Relaxed structures: Fe2Pt3Co3

Biaxial strain was applied to Fe2Pt3Co3 in the (001) plane. Positive strain is tensile. The atoms and the rest of the lattice relaxed, so that the only stress is the imposed one.

Fe2Pt3Co3 (P4mm), +0.8% biaxial strain in the (001) plane, spin-polarized, relaxed in PBEsol (VASP):
{"group": "P4mm", "cell": {"a": 3.766, "c": 7.111}, "sites": [["Co", "1b", 0.5, 0.5, 0.9812], ["Co", "2c", 0, 0.5, 0.7598], ["Fe", "1a", 0, 0, 0.5257], ["Fe", "1a", 0, 0, 0.9798], ["Pt", "1b", 0.5, 0.5, 0.5188], ["Pt", "2c", 0, 0.5, 0.2375]]}

Fe2Pt3Co3 (P4mm), +1.6% biaxial strain in the (001) plane, spin-polarized, relaxed in PBEsol (VASP):
{"group": "P4mm", "cell": {"a": 3.796, "c": 7.038}, "sites": [["Co", "1b", 0.5, 0.5, 0.9804], ["Co", "2c", 0, 0.5, 0.7602], ["Fe", "1a", 0, 0, 0.5263], ["Fe", "1a", 0, 0, 0.9795], ["Pt", "1b", 0.5, 0.5, 0.5191], ["Pt", "2c", 0, 0.5, 0.2371]]}

Fe2Pt3Co3 (P4mm), +2.4% biaxial strain in the (001) plane, spin-polarized, relaxed in PBEsol (VASP):
{"group": "P4mm", "cell": {"a": 3.826, "c": 6.964}, "sites": [["Co", "1b", 0.5, 0.5, 0.9794], ["Co", "2c", 0, 0.5, 0.7609], ["Fe", "1a", 0, 0, 0.5269], ["Fe", "1a", 0, 0, 0.9791], ["Pt", "1b", 0.5, 0.5, 0.5195], ["Pt", "2c", 0, 0.5, 0.2367]]}

Fe2Pt3Co3 (P4mm), +2.4% biaxial strain in the (001) plane, other dimensions held, spin-polarized, relaxed in PBEsol (VASP):
{"group": "P4mm", "cell": {"a": 3.826, "c": 7.183}, "sites": [["Co", "1b", 0.5, 0.5, 0.9816], ["Co", "2c", 0, 0.5, 0.7593], ["Fe", "1a", 0, 0, 0.5258], ["Fe", "1a", 0, 0, 0.981], ["Pt", "1b", 0.5, 0.5, 0.5185], ["Pt", "2c", 0, 0.5, 0.2372]]}
